Crystal record: Cd2CrPO6 (Cmcm)

The starting structure is that of Mg2BiPO6 (Cmcm), with Bi replaced by Cr, and Mg replaced by Cd.

VASP relaxed the atoms and the lattice in PBE+U, with PBE PAW potentials (O, P, Cr_pv, Cd), a 520 eV cutoff, Gaussian smearing of 0.05 eV, U = 3.7 eV on Cr d and 3×3×4 k-points along the computed cell's own vectors. r2SCAN was run once at that geometry, with no U, from the same starting spins. Its potential for Cr has the 3p shell in the core. The spins are collinear and spin–orbit coupling is left out, so no moment has an orbital part. An atom's moment is the part within a sphere round it, so the atoms' moments needn't add up to the cell's. In a test, such moments on V to Ni lay typically 0.2 to 0.4 μB from measured ordered moments. In a test, a search of spin orders like the one below ended with antiparallel spins for three in four known antiferromagnets, and with parallel ones for seven in eight ferromagnets.

Computing times, on virtual CPUs of a shared Intel Xeon server
Method | k-points | Work | Runs | Total CPU time
PBE+U (VASP) | 3×3×4 | 1 cell of 20 atoms, relaxed | 9 | 2.5 h
r2SCAN (VASP) | 3×3×4 | 1 cell of 20 atoms, fixed geometry | 1 | 26 min
A total includes any relaxation, mostly from another method's geometry, and further runs for band edges, spin states, other properties or references, whose cells and meshes can differ.

A machine-learned potential finds that the relaxed structure, once disturbed, distorts and gains about 68 meV per atom or more. The atoms moved far, or the cell changed much in shape, as it relaxed. So its bonds may not be those of the starting structure. The PBE+U formation energy is against the pure elements, each relaxed by the same method but with no U on Cr. It includes the fitted corrections of Wang et al. (2021) that the Materials Project uses: −0.687 eV for each O and −1.999 eV for each Cr. In a test on known compounds, such values lay typically 0.05 eV per atom from measured enthalpies, and over 0.18 in one case of ten. It doesn't show whether the crystal is stable against other compounds.

Property | Method and value
Net spin moment of the 20-atom cell | PBE+U gives 0.00 μB, r2SCAN gives 0.00 μB
Formation energy | PBE+U gives −1.990 eV/atom
Volume | PBE+U gives 15.28 Å³ per atom

In PBE+U the state given has antiparallel spins that cancel, and a gap at the computed k-points. Its spins started with sizes of 4 μB on Cr. The crystal was first relaxed from a start with parallel spins, and one other pattern of signs was then tried at that geometry. That lay 43 meV per atom of Cr below the first state, so it was relaxed in its turn and is the one given. The first had parallel spins, with a net moment of 6.00 μB for this cell. An order that wasn't tried may lie lower. The relaxation kept the symmetry of the atoms and their starting spins. Any distortions of under 0.02 Å were then averaged out.

The crystal is orthorhombic (Cmcm). Its 20-atom cell in POSCAR format:
Cd2CrPO6
1.0
4.384 -6.3951 0
4.384 6.3951 0
0 0 5.4499
O P Cr Cd
12 2 2 4
Direct
0.6506 0.6506 0
0.8791 0.1209 0.5165
0.1101 0.5944 0.25
0.8899 0.4056 0.75
0.6506 0.6506 0.5
0.4056 0.8899 0.25
0.3494 0.3494 0
0.3494 0.3494 0.5
0.1209 0.8791 0.0165
0.5944 0.1101 0.75
0.8791 0.1209 0.9835
0.1209 0.8791 0.4835
0.1944 0.8056 0.25
0.8056 0.1944 0.75
0.471 0.529 0.75
0.529 0.471 0.25
0.0861 0.3066 0.25
0.6934 0.9139 0.25
0.9139 0.6934 0.75
0.3066 0.0861 0.75

Spin moments in μB, in the same order of atoms:
PBE+U: 0.00 0.00 0.00 0.00 0.00 0.00 0.00 0.00 0.00 0.00 0.00 0.00 0.00 0.00 2.92 −2.92 0.00 0.00 0.00 0.00
r2SCAN: 0.00 0.00 0.00 0.00 0.00 0.00 0.00 0.00 0.00 0.00 0.00 0.00 0.00 0.00 2.92 −2.92 0.00 0.00 0.00 0.00